Relaxed structures: Zn5S2Te3

In Zn5S2Te3, every Zn atom was replaced by Mn, Cd or Hg. Each began in the structure of Zn5S2Te3, and the atoms and the lattice relaxed within its symmetry.

Zn5S2Te3 (R3m), relaxed in r2SCAN (our DFT code):
{"group": "R3m", "cell": {"a": 4.129, "c": 50.52}, "sites": [["S", "3a", 0, 0, 0.6486], ["S", "3a", 0, 0, 0.8511], ["Te", "3a", 0, 0, 0.0479], ["Te", "3a", 0, 0, 0.2504], ["Te", "3a", 0, 0, 0.4528], ["Zn", "3a", 0, 0, 0.0998], ["Zn", "3a", 0, 0, 0.3026], ["Zn", "3a", 0, 0, 0.5051], ["Zn", "3a", 0, 0, 0.6946], ["Zn", "3a", 0, 0, 0.8971]]}

Zn5S2Te3 (R3m), relaxed in r2SCAN+D3(BJ) (our DFT code):
{"group": "R3m", "cell": {"a": 4.104, "c": 50.243}, "sites": [["S", "3a", 0, 0, 0.6485], ["S", "3a", 0, 0, 0.851], ["Te", "3a", 0, 0, 0.0479], ["Te", "3a", 0, 0, 0.2504], ["Te", "3a", 0, 0, 0.4529], ["Zn", "3a", 0, 0, 0.0998], ["Zn", "3a", 0, 0, 0.3027], ["Zn", "3a", 0, 0, 0.5052], ["Zn", "3a", 0, 0, 0.6946], ["Zn", "3a", 0, 0, 0.8971]]}

Zn5S2Te3 (R3m), relaxed in LDA (SIESTA):
{"group": "R3m", "cell": {"a": 4.045, "c": 49.618}, "sites": [["S", "3a", 0, 0, 0.648], ["S", "3a", 0, 0, 0.8507], ["Te", "3a", 0, 0, 0.0479], ["Te", "3a", 0, 0, 0.2506], ["Te", "3a", 0, 0, 0.4534], ["Zn", "3a", 0, 0, 0.0998], ["Zn", "3a", 0, 0, 0.3032], ["Zn", "3a", 0, 0, 0.506], ["Zn", "3a", 0, 0, 0.6939], ["Zn", "3a", 0, 0, 0.8966]]}

Mn5S2Te3 (R3m), spin-polarized, not the ground state, relaxed in PBEsol (our DFT code):
{"group": "R3m", "cell": {"a": 4.098, "c": 52.2}, "sites": [["Mn", "3a", 0, 0, 0.1044], ["Mn", "3a", 0, 0, 0.308], ["Mn", "3a", 0, 0, 0.4926], ["Mn", "3a", 0, 0, 0.6961], ["Mn", "3a", 0, 0, 0.9012], ["S", "3a", 0, 0, 0.1493], ["S", "3a", 0, 0, 0.3526], ["Te", "3a", 0, 0, 0.5452], ["Te", "3a", 0, 0, 0.7486], ["Te", "3a", 0, 0, 0.952]]}

Cd5S2Te3 (R3m), relaxed in PBEsol (our DFT code):
{"group": "R3m", "cell": {"a": 4.396, "c": 54.07}, "sites": [["Cd", "3a", 0, 0, 0.1028], ["Cd", "3a", 0, 0, 0.3054], ["Cd", "3a", 0, 0, 0.4948], ["Cd", "3a", 0, 0, 0.6974], ["Cd", "3a", 0, 0, 0.9003], ["S", "3a", 0, 0, 0.1494], ["S", "3a", 0, 0, 0.3519], ["Te", "3a", 0, 0, 0.5468], ["Te", "3a", 0, 0, 0.7493], ["Te", "3a", 0, 0, 0.9518]]}

Hg5S2Te3 (R3m), relaxed in PBEsol (our DFT code):
{"group": "R3m", "cell": {"a": 4.425, "c": 54.358}, "sites": [["Hg", "3a", 0, 0, 0.0995], ["Hg", "3a", 0, 0, 0.3024], ["Hg", "3a", 0, 0, 0.5049], ["Hg", "3a", 0, 0, 0.6948], ["Hg", "3a", 0, 0, 0.8973], ["S", "3a", 0, 0, 0.6484], ["S", "3a", 0, 0, 0.8507], ["Te", "3a", 0, 0, 0.0484], ["Te", "3a", 0, 0, 0.2506], ["Te", "3a", 0, 0, 0.453]]}

Hg5S2Te3 (R3m), relaxed in r2SCAN+D3(BJ) (our DFT code):
{"group": "R3m", "cell": {"a": 4.441, "c": 54.517}, "sites": [["Hg", "3a", 0, 0, 0.1027], ["Hg", "3a", 0, 0, 0.3052], ["Hg", "3a", 0, 0, 0.495], ["Hg", "3a", 0, 0, 0.6977], ["Hg", "3a", 0, 0, 0.9005], ["S", "3a", 0, 0, 0.1493], ["S", "3a", 0, 0, 0.3517], ["Te", "3a", 0, 0, 0.547], ["Te", "3a", 0, 0, 0.7494], ["Te", "3a", 0, 0, 0.9516]]}

Hg5S2Te3 (R3m), relaxed in LDA (SIESTA):
{"group": "R3m", "cell": {"a": 4.348, "c": 53.05}, "sites": [["Hg", "3a", 0, 0, 0.1027], ["Hg", "3a", 0, 0, 0.3052], ["Hg", "3a", 0, 0, 0.4946], ["Hg", "3a", 0, 0, 0.6973], ["Hg", "3a", 0, 0, 0.9003], ["S", "3a", 0, 0, 0.1496], ["S", "3a", 0, 0, 0.352], ["Te", "3a", 0, 0, 0.547], ["Te", "3a", 0, 0, 0.7495], ["Te", "3a", 0, 0, 0.9518]]}

Mn5S2Te3 (R3m), held on the lattice of Zn5S2Te3, spin-polarized, relaxed in r2SCAN (our DFT code):
{"group": "R3m", "cell": {"a": 4.13, "c": 50.516}, "sites": [["Mn", "3a", 0, 0, 0.0996], ["Mn", "3a", 0, 0, 0.3043], ["Mn", "3a", 0, 0, 0.5077], ["Mn", "3a", 0, 0, 0.6925], ["Mn", "3a", 0, 0, 0.8962], ["S", "3a", 0, 0, 0.6462], ["S", "3a", 0, 0, 0.8498], ["Te", "3a", 0, 0, 0.0477], ["Te", "3a", 0, 0, 0.2513], ["Te", "3a", 0, 0, 0.4547]]}

Mn5S2Te3 (R3m), held on the lattice of Zn5S2Te3, spin-polarized, relaxed in PBEsol (our DFT code):
{"group": "R3m", "cell": {"a": 4.098, "c": 50.178}, "sites": [["Mn", "3a", 0, 0, 0.0993], ["Mn", "3a", 0, 0, 0.305], ["Mn", "3a", 0, 0, 0.5091], ["Mn", "3a", 0, 0, 0.6917], ["Mn", "3a", 0, 0, 0.8958], ["S", "3a", 0, 0, 0.6459], ["S", "3a", 0, 0, 0.8499], ["Te", "3a", 0, 0, 0.0473], ["Te", "3a", 0, 0, 0.2511], ["Te", "3a", 0, 0, 0.455]]}
